Crystal record: CaGeS2 (Fd-3m)

This crystal was derived from CaGeTe2 (R-3m) by rearranging the Ca and Ge atoms into a pattern of space group Fd-3m, then replacing Te by S.

Method
Structure relaxed by r2SCAN in the program VASP. Also run on that structure: the hybrid HSE06 (VASP). Relaxed separately: PBEsol (GPAW).

Computing times, on virtual CPUs of a shared AMD EPYC server
Method | k-points | One run
r2SCAN (VASP) | 4×4×4 | not given
PBEsol (GPAW) | 4×4×4 | 3.2 min on 2 CPUs
mBJ (VASP) | 4×4×4 | not given
HSE06 (VASP) | 2×2×2 | not given
DD-PBE0 (VASP) | 2×2×2 | not given
One run is the wall time to compute the 16-atom cell from scratch, at fixed geometry with those k-points, plus any analysis of its bands, orbitals and charges, which differs between methods. One run of DD-PBE0 (VASP) leaves out the run for its permittivity.

The formation energy's elemental references include the S8 molecule. Optical values are for the mean permittivity over polarisations, from direct transitions, broadened by 0.1 eV or more, and lack excitons, local fields and phonons. They have a k-mesh of their own (6×6×6), which can leave them a few per cent off. For HSE06 they come from the transitions of r2SCAN, all moved by the difference between the direct gaps, which can jump by a few tenths of an eV where that gap changes its k-point or its bands. The onset of absorption is not the band gap. In tests on known crystals, it was typically 23% too low in PBEsol and 8% too low in r2SCAN, but 9% too high with the hybrid HSE06.

Structure
The crystal is cubic (Fd-3m). Its primitive cell in extended XYZ format, in Å:
16
Lattice="-3.9752 6.8298 0.04 -3.9269 -6.8577 0.039 0.0483 4.5623 6.4524" pbc="T T T"
Ca 0 0 0
Ca -1.963 -3.429 0.019
Ca -1.988 3.415 0.02
Ca 0.024 2.281 3.226
Ge -3.951 -0.014 0.039
Ge -1.939 -1.148 3.246
Ge -1.963 5.696 3.246
Ge -3.927 2.267 3.266
S -3.927 6.776 4.86
S -5.844 3.428 4.879
S -1.986 3.441 4.841
S -3.903 -0.014 4.822
S -3.927 -2.242 1.671
S -2.009 1.107 1.652
S -5.868 1.093 1.691
S -3.95 4.548 1.709

Properties
Property | r2SCAN | HSE06 | PBEsol
Band gap (eV) | 2.35 | 2.76 | 1.97
Formation energy (eV/atom) | −1.238 | n/a | −1.192
Volume per atom (Å³) | 21.81 | n/a | 21.08
Onset of strong absorption (10 per μm), in eV | 2.82 | 3.20 | 2.53

In r2SCAN the gap is direct; the valence edge is mainly S p and Ge s; the conduction edge is mainly Ge p and S s.

Stability
At 0 K, PBEsol finds no imaginary vibration at the zone centre, though vdW-DF3-opt2 in the program Quantum ESPRESSO finds a vibration that is very soft or unstable.